Monoclinic Ti2RuSeS2 from first principles

This crystal was derived from Ti2FeSeS2 (C2; itself made from TiS by substitution) by replacing Fe by Ru.

We optimised the atoms and lattice with plane-wave PBEsol in GPAW, keeping the symmetry. For comparison we relaxed it with the machine-learned potential PET-OMat-S.

Computing times, on virtual CPUs of a shared server
Method | k-points | One run
PBEsol (GPAW) | 6×6×6 | 3.3 min on 8 CPUs
r2SCAN (VASP) | 6×6×6 | not given
PET-OMat-S | n/a | under 1 s on 1 CPU
One run is the wall time to compute the 12-atom cell from scratch, at fixed geometry with those k-points, plus any analysis of its bands, orbitals and charges, which differs between methods.

A machine-learned potential finds that this structure, once disturbed, distorts and gains at least 25 meV per atom. The density of states is a broadened average over interpolated bands, and can be 20% or more from the value at the Fermi level itself. The formation energy's elemental references include the S8 molecule.

{"space_group": "C2 (No. 5)", "abc_angstrom": [7.249, 5.678, 4.557], "angles": [90, 106.69, 90], "sites": [["S", "4c", 0.1682, 0.3345, 0.3269], ["Ti", "4c", 0.1589, 0.179, 0.8185], ["Ru", "2b", 0, 0.6363, 0.5], ["Se", "2a", 0, 0.8367, 0]]}

At 0 K, PET-OMat-S finds it unstable, with imaginary vibration at the zone centre (down to 74i cm⁻¹).

Method | Formation energy (eV/atom) | Volume per atom (Å³) | Density of states within 0.4 eV of E_F (states/eV per atom)
PBEsol | −0.971 | 14.97 | 0.72
PET-OMat-S | −0.840 | 15.66 | n/a

It has no band gap in PBEsol, and the states at the Fermi level are mainly Ti d and Ru d.